Relaxed structures: ZrSiC2

In ZrSiC2, one Si atom in 8 (site 2 of 2) was replaced by V or Ga. All runs used one cell of 32 atoms, in which the atoms and the lattice relaxed.

ZrSiC2 (P3m1), relaxed in r2SCAN (VASP):
{"group": "P3m1", "cell": {"a": 3.318, "c": 11.204}, "sites": [["C", "1a", 0, 0, 0.2491], ["C", "1b", "1/3", "2/3", 0.028], ["C", "1b", "1/3", "2/3", 0.4689], ["C", "1c", "2/3", "1/3", 0.7471], ["Si", "1a", 0, 0, 0.078], ["Si", "1b", "1/3", "2/3", 0.3011], ["Zr", "1b", "1/3", "2/3", 0.826], ["Zr", "1c", "2/3", "1/3", 0.5498]]}

V substituting for Si (site 2 of 2) in ZrSiC2 (P3m1), 1 in 8, spin-polarized, relaxed in r2SCAN (VASP):
{"group": "P3m1", "cell": {"a": 6.673, "c": 11.101}, "sites": [["C", "1a", 0, 0, 0.5493], ["C", "1a", 0, 0, 0.9596], ["C", "1b", "1/3", "2/3", 0.7489], ["C", "1c", "2/3", "1/3", 0.2479], ["C", "3d", 0.0008, 0.5004, 0.9711], ["C", "3d", 0.1644, 0.3288, 0.2556], ["C", "3d", 0.3491, 0.1745, 0.75], ["C", "3d", 0.5008, 0.0015, 0.5271], ["Si", "1b", "1/3", "2/3", 0.9222], ["Si", "3d", 0.3399, 0.1699, 0.9214], ["Si", "3d", 0.5006, 0.0012, 0.6957], ["V", "1a", 0, 0, 0.716], ["Zr", "1a", 0, 0, 0.1724], ["Zr", "1c", "2/3", "1/3", 0.4444], ["Zr", "3d", 0.004, 0.502, 0.1758], ["Zr", "3d", 0.1634, 0.3269, 0.4523]]}

V substituting for Si (site 2 of 2) in ZrSiC2 (P3m1), 1 in 8, spin-polarized, relaxed in PBE (VASP):
{"group": "P3m1", "cell": {"a": 6.692, "c": 11.131}, "sites": [["C", "1a", 0, 0, 0.5485], ["C", "1a", 0, 0, 0.9596], ["C", "1b", "1/3", "2/3", 0.7491], ["C", "1c", "2/3", "1/3", 0.2491], ["C", "3d", 0.0012, 0.5006, 0.9715], ["C", "3d", 0.1646, 0.3292, 0.2547], ["C", "3d", 0.3487, 0.1744, 0.75], ["C", "3d", 0.5004, 0.0009, 0.5271], ["Si", "1b", "1/3", "2/3", 0.9224], ["Si", "3d", 0.3394, 0.1697, 0.922], ["Si", "3d", 0.5005, 0.001, 0.6962], ["V", "1a", 0, 0, 0.7159], ["Zr", "1a", 0, 0, 0.1714], ["Zr", "1c", "2/3", "1/3", 0.4448], ["Zr", "3d", 0.0025, 0.5012, 0.176], ["Zr", "3d", 0.1636, 0.3272, 0.4517]]}

Ga substituting for Si (site 2 of 2) in ZrSiC2 (P3m1), 1 in 8, relaxed in r2SCAN (VASP):
{"group": "P3m1", "cell": {"a": 6.672, "c": 11.242}, "sites": [["C", "1a", 0, 0, 0.5181], ["C", "1a", 0, 0, 0.9711], ["C", "1b", "1/3", "2/3", 0.7522], ["C", "1c", "2/3", "1/3", 0.2547], ["C", "3d", 0.0001, 0.5, 0.5312], ["C", "3d", 0.0014, 0.5007, 0.9741], ["C", "3d", 0.1671, 0.3342, 0.2516], ["C", "3d", 0.3535, 0.1768, 0.7539], ["Ga", "1a", 0, 0, 0.698], ["Si", "1b", "1/3", "2/3", 0.9228], ["Si", "3d", 0.3368, 0.1684, 0.9222], ["Si", "3d", 0.5008, 0.0017, 0.698], ["Zr", "1a", 0, 0, 0.1749], ["Zr", "1c", "2/3", "1/3", 0.452], ["Zr", "3d", 0.1678, 0.3355, 0.4485], ["Zr", "3d", 0.5003, 0.0007, 0.1752]]}

Ga substituting for Si (site 2 of 2) in ZrSiC2 (P3m1), 1 in 8, relaxed in PBE (VASP):
{"group": "P3m1", "cell": {"a": 6.69, "c": 11.276}, "sites": [["C", "1a", 0, 0, 0.5171], ["C", "1a", 0, 0, 0.9716], ["C", "1b", "1/3", "2/3", 0.7522], ["C", "1c", "2/3", "1/3", 0.2544], ["C", "3d", 0.0015, 0.5008, 0.9742], ["C", "3d", 0.1672, 0.3343, 0.2514], ["C", "3d", 0.3534, 0.1767, 0.754], ["C", "3d", 0.5001, 0.0001, 0.5311], ["Ga", "1a", 0, 0, 0.6982], ["Si", "1b", "1/3", "2/3", 0.9232], ["Si", "3d", 0.3365, 0.1682, 0.9228], ["Si", "3d", 0.5009, 0.0018, 0.6986], ["Zr", "1a", 0, 0, 0.175], ["Zr", "1c", "2/3", "1/3", 0.4514], ["Zr", "3d", 0.1679, 0.3359, 0.4479], ["Zr", "3d", 0.5003, 0.0007, 0.175]]}
